Relaxed structures: BiSb3STe5

In BiSb3STe5, every Bi atom was replaced by Sc or In. Each began in the structure of BiSb3STe5, and the atoms and the lattice relaxed within its symmetry.

BiSb3STe5 (Pm), relaxed in HSE06+D3(BJ):
{"group": "Pm", "cell": {"a": 7.204, "b": 4.168, "c": 10.103, "beta": 103.15}, "sites": [["Bi", "1b", 0.0931, 0.5, 0.8309], ["S", "1a", 0.0094, 0, 0.0098], ["Sb", "1a", 0.3853, 0, 0.1881], ["Sb", "1a", 0.6032, 0, 0.7987], ["Sb", "1b", 0.908, 0.5, 0.1833], ["Te", "1a", 0.2149, 0, 0.6484], ["Te", "1a", 0.7863, 0, 0.3501], ["Te", "1b", 0.2863, 0.5, 0.3675], ["Te", "1b", 0.5059, 0.5, 0.9995], ["Te", "1b", 0.7076, 0.5, 0.6238]]}

ScSb3STe5 (Pm), relaxed in rVV10:
{"group": "Pm", "cell": {"a": 7.458, "b": 4.216, "c": 10.484, "beta": 103.93}, "sites": [["S", "1a", 0.0273, 0, 0.9772], ["Sb", "1a", 0.3792, 0, 0.181], ["Sb", "1a", 0.5916, 0, 0.7894], ["Sb", "1b", 0.9049, 0.5, 0.1925], ["Sc", "1b", 0.1009, 0.5, 0.8443], ["Te", "1a", 0.2019, 0, 0.6628], ["Te", "1a", 0.7822, 0, 0.3519], ["Te", "1b", 0.2839, 0.5, 0.3661], ["Te", "1b", 0.4901, 0.5, 0.9938], ["Te", "1b", 0.7379, 0.5, 0.6411]]}

ScSb3STe5 (Pm), relaxed in HSE06+D3(BJ):
{"group": "Pm", "cell": {"a": 7.169, "b": 4.069, "c": 10.112, "beta": 103.86}, "sites": [["S", "1a", 0.0214, 0, 0.9811], ["Sb", "1a", 0.3782, 0, 0.1815], ["Sb", "1a", 0.5965, 0, 0.7917], ["Sb", "1b", 0.9059, 0.5, 0.1914], ["Sc", "1b", 0.0992, 0.5, 0.8413], ["Te", "1a", 0.204, 0, 0.6599], ["Te", "1a", 0.7828, 0, 0.3535], ["Te", "1b", 0.2863, 0.5, 0.3695], ["Te", "1b", 0.4921, 0.5, 0.9945], ["Te", "1b", 0.7335, 0.5, 0.6357]]}

InSb3STe5 (Pm), relaxed in rVV10:
{"group": "Pm", "cell": {"a": 7.459, "b": 4.299, "c": 10.334, "beta": 103.34}, "sites": [["In", "1b", 0.0964, 0.5, 0.8297], ["S", "1a", 0.0206, 0, 0.993], ["Sb", "1a", 0.3762, 0, 0.1846], ["Sb", "1a", 0.6008, 0, 0.7983], ["Sb", "1b", 0.9008, 0.5, 0.1852], ["Te", "1a", 0.2153, 0, 0.6561], ["Te", "1a", 0.7839, 0, 0.3498], ["Te", "1b", 0.2819, 0.5, 0.3687], ["Te", "1b", 0.4961, 0.5, 0.9981], ["Te", "1b", 0.728, 0.5, 0.6364]]}

InSb3STe5 (Pm), held on the lattice of BiSb3STe5, relaxed in r2SCAN+D3(BJ):
{"group": "Pm", "cell": {"a": 7.345, "b": 4.237, "c": 10.557, "beta": 102.73}, "sites": [["In", "1b", 0.1034, 0.5, 0.8363], ["S", "1a", 0.029, 0, 0.9929], ["Sb", "1a", 0.3653, 0, 0.1698], ["Sb", "1a", 0.6024, 0, 0.8055], ["Sb", "1b", 0.8961, 0.5, 0.1855], ["Te", "1a", 0.2223, 0, 0.6696], ["Te", "1a", 0.7772, 0, 0.3393], ["Te", "1b", 0.2739, 0.5, 0.3498], ["Te", "1b", 0.4934, 0.5, 0.9975], ["Te", "1b", 0.737, 0.5, 0.6538]]}

InSb3STe5 (Pm), held on the lattice of BiSb3STe5, relaxed in rVV10:
{"group": "Pm", "cell": {"a": 7.516, "b": 4.336, "c": 10.473, "beta": 103.24}, "sites": [["In", "1b", 0.0993, 0.5, 0.8311], ["S", "1a", 0.0256, 0, 0.9941], ["Sb", "1a", 0.3707, 0, 0.1791], ["Sb", "1a", 0.6, 0, 0.7995], ["Sb", "1b", 0.8987, 0.5, 0.1874], ["Te", "1a", 0.2177, 0, 0.6592], ["Te", "1a", 0.7816, 0, 0.3474], ["Te", "1b", 0.2794, 0.5, 0.3622], ["Te", "1b", 0.4959, 0.5, 0.9979], ["Te", "1b", 0.731, 0.5, 0.6421]]}

InSb3STe5 (Pm), held on the lattice of BiSb3STe5, relaxed in HSE06+D3(BJ):
{"group": "Pm", "cell": {"a": 7.204, "b": 4.168, "c": 10.102, "beta": 103.17}, "sites": [["In", "1b", 0.0969, 0.5, 0.8321], ["S", "1a", 0.0204, 0, 0.9929], ["Sb", "1a", 0.3749, 0, 0.1812], ["Sb", "1a", 0.603, 0, 0.8006], ["Sb", "1b", 0.9016, 0.5, 0.1842], ["Te", "1a", 0.216, 0, 0.6599], ["Te", "1a", 0.7829, 0, 0.3474], ["Te", "1b", 0.2816, 0.5, 0.3657], ["Te", "1b", 0.4943, 0.5, 0.9977], ["Te", "1b", 0.7284, 0.5, 0.6385]]}
